Relaxed structures: CSe2

Hydrostatic pressure was applied to CSe2. The atoms and the lattice relaxed at each pressure.

CSe2 (P42/mnm), at 1 GPa, relaxed in LDA (CP2K):
{"group": "P4_2/mnm", "cell": {"a": 5.195, "c": 5.456}, "sites": [["C", "2a", 0, 0, 0], ["Se", "4f", 0.2297, 0.2297, 0]]}

CSe2 (P42/mnm), at 2 GPa, relaxed in rVV10 (VASP):
{"group": "P4_2/mnm", "cell": {"a": 5.156, "c": 5.7}, "sites": [["C", "2a", 0, 0, 0], ["Se", "4f", 0.2348, 0.2348, 0]]}

CSe2 (P42/mnm), at 2 GPa, relaxed in LDA (CP2K):
{"group": "P4_2/mnm", "cell": {"a": 5.051, "c": 5.435}, "sites": [["C", "2a", 0, 0, 0], ["Se", "4f", 0.236, 0.236, 0]]}
